Relaxed structures: MgCdSTe

In MgCdSTe, a fraction x of the Mg atoms was replaced by Hg. Every composition used one cell of 12 atoms with 3 of these sites, and the atoms and the lattice relaxed.

MgCdSTe (P3m1), relaxed in LDA (our DFT code):
{"group": "P3m1", "cell": {"a": 4.266, "c": 6.976}, "sites": [["Cd", "1c", "2/3", "1/3", 0.4756], ["Mg", "1a", 0, 0, 0.0285], ["S", "1a", 0, 0, 0.3743], ["Te", "1c", "2/3", "1/3", 0.8717]]}

MgCdSTe (P3m1), relaxed in r2SCAN+SOC (our DFT code):
{"group": "P3m1", "cell": {"a": 4.358, "c": 7.076}, "sites": [["Cd", "1b", "1/3", "2/3", 0.5242], ["Mg", "1a", 0, 0, 0.9726], ["S", "1a", 0, 0, 0.6282], ["Te", "1b", "1/3", "2/3", 0.1251]]}

MgCdSTe (P3m1), relaxed in r2SCANh (our DFT code):
{"group": "P3m1", "cell": {"a": 4.351, "c": 7.066}, "sites": [["Cd", "1b", "1/3", "2/3", 0.5242], ["Mg", "1a", 0, 0, 0.9726], ["S", "1a", 0, 0, 0.6281], ["Te", "1b", "1/3", "2/3", 0.1251]]}

MgCdSTe (P3m1), relaxed in vdW-DF-C09 (SIESTA):
{"group": "P3m1", "cell": {"a": 4.319, "c": 7.064}, "sites": [["Cd", "1c", "2/3", "1/3", 0.4744], ["Mg", "1a", 0, 0, 0.0285], ["S", "1a", 0, 0, 0.3752], ["Te", "1c", "2/3", "1/3", 0.8719]]}

Mg2HgCd3S3Te3 (P31m), relaxed in PBEsol (VASP):
{"group": "P31m", "cell": {"a": 7.492, "c": 7.115}, "sites": [["Cd", "3c", 0, 0.668, 0.5243], ["Hg", "1a", 0, 0, 0.9861], ["Mg", "2b", "1/3", "2/3", 0.9651], ["S", "1a", 0, 0, 0.6226], ["S", "2b", "1/3", "2/3", 0.6245], ["Te", "3c", 0, 0.6569, 0.1298]]}

Mg2HgCd3S3Te3 (P31m), relaxed in LDA (our DFT code):
{"group": "P31m", "cell": {"a": 7.391, "c": 7.038}, "sites": [["Cd", "3c", 0, 0.6679, 0.5242], ["Hg", "1a", 0, 0, 0.9845], ["Mg", "2b", "1/3", "2/3", 0.9651], ["S", "1a", 0, 0, 0.6225], ["S", "2b", "1/3", "2/3", 0.6238], ["Te", "3c", 0, 0.657, 0.1308]]}

Mg2HgCd3S3Te3 (P31m), relaxed in r2SCAN+SOC (our DFT code):
{"group": "P31m", "cell": {"a": 7.552, "c": 7.142}, "sites": [["Cd", "3c", 0, 0.6679, 0.4756], ["Hg", "1a", 0, 0, 0.0138], ["Mg", "2b", "1/3", "2/3", 0.0336], ["S", "1a", 0, 0, 0.3784], ["S", "2b", "1/3", "2/3", 0.3734], ["Te", "3c", 0, 0.6573, 0.8724]]}

Mg2HgCd3S3Te3 (P31m), relaxed in r2SCANh (our DFT code):
{"group": "P31m", "cell": {"a": 7.545, "c": 7.13}, "sites": [["Cd", "3c", 0, 0.3322, 0.5244], ["Hg", "1a", 0, 0, 0.9869], ["Mg", "2b", "1/3", "2/3", 0.9665], ["S", "1a", 0, 0, 0.6212], ["S", "2b", "1/3", "2/3", 0.6265], ["Te", "3c", 0, 0.3433, 0.1276]]}

Mg2HgCd3S3Te3 (P31m), relaxed in HSE06 (our DFT code):
{"group": "P31m", "cell": {"a": 7.559, "c": 7.149}, "sites": [["Cd", "3c", 0, 0.6678, 0.5242], ["Hg", "1a", 0, 0, 0.9868], ["Mg", "2b", "1/3", "2/3", 0.9665], ["S", "1a", 0, 0, 0.6222], ["S", "2b", "1/3", "2/3", 0.6267], ["Te", "3c", 0, 0.6569, 0.1274]]}

Mg2HgCd3S3Te3 (P31m), relaxed in vdW-DF-C09 (SIESTA):
{"group": "P31m", "cell": {"a": 7.457, "c": 7.133}, "sites": [["Cd", "3c", 0, 0.3328, 0.5244], ["Hg", "1a", 0, 0, 0.9798], ["Mg", "2b", "1/3", "2/3", 0.9664], ["S", "1a", 0, 0, 0.6217], ["S", "2b", "1/3", "2/3", 0.6246], ["Te", "3c", 0, 0.3415, 0.131]]}

MgHg2Cd3S3Te3 (P31m), relaxed in PBEsol (VASP):
{"group": "P31m", "cell": {"a": 7.512, "c": 7.162}, "sites": [["Cd", "3c", 0, 0.6647, 0.5253], ["Hg", "2b", "1/3", "2/3", 0.9801], ["Mg", "1a", 0, 0, 0.9563], ["S", "1a", 0, 0, 0.62], ["S", "2b", "1/3", "2/3", 0.6216], ["Te", "3c", 0, 0.6775, 0.1315]]}

MgHg2Cd3S3Te3 (P31m), relaxed in LDA (our DFT code):
{"group": "P31m", "cell": {"a": 7.409, "c": 7.083}, "sites": [["Cd", "3c", 0, 0.6647, 0.4748], ["Hg", "2b", "1/3", "2/3", 0.0209], ["Mg", "1a", 0, 0, 0.0438], ["S", "1a", 0, 0, 0.3807], ["S", "2b", "1/3", "2/3", 0.3784], ["Te", "3c", 0, 0.6775, 0.8675]]}

MgHg2Cd3S3Te3 (P31m), relaxed in HSE06 (our DFT code):
{"group": "P31m", "cell": {"a": 7.585, "c": 7.194}, "sites": [["Cd", "3c", 0, 0.6653, 0.4753], ["Hg", "2b", "1/3", "2/3", 0.019], ["Mg", "1a", 0, 0, 0.0399], ["S", "1a", 0, 0, 0.3759], ["S", "2b", "1/3", "2/3", 0.3787], ["Te", "3c", 0, 0.677, 0.871]]}

HgCdSTe (P3m1), relaxed in LDA (our DFT code):
{"group": "P3m1", "cell": {"a": 4.303, "c": 7.097}, "sites": [["Cd", "1c", "2/3", "1/3", 0.5265], ["Hg", "1a", 0, 0, 0.9718], ["S", "1a", 0, 0, 0.6184], ["Te", "1c", "2/3", "1/3", 0.1333]]}

HgCdSTe (P3m1), relaxed in r2SCAN+SOC (our DFT code):
{"group": "P3m1", "cell": {"a": 4.391, "c": 7.222}, "sites": [["Cd", "1b", "1/3", "2/3", 0.4728], ["Hg", "1a", 0, 0, 0.0271], ["S", "1a", 0, 0, 0.3811], ["Te", "1b", "1/3", "2/3", 0.869]]}

HgCdSTe (P3m1), relaxed in r2SCANh (our DFT code):
{"group": "P3m1", "cell": {"a": 4.396, "c": 7.187}, "sites": [["Cd", "1c", "2/3", "1/3", 0.5264], ["Hg", "1a", 0, 0, 0.9748], ["S", "1a", 0, 0, 0.6182], ["Te", "1c", "2/3", "1/3", 0.1306]]}

HgCdSTe (P3m1), relaxed in HSE06 (our DFT code):
{"group": "P3m1", "cell": {"a": 4.408, "c": 7.204}, "sites": [["Cd", "1a", 0, 0, 0.4745], ["Hg", "1b", "1/3", "2/3", 0.0247], ["S", "1b", "1/3", "2/3", 0.3808], ["Te", "1a", 0, 0, 0.8701]]}
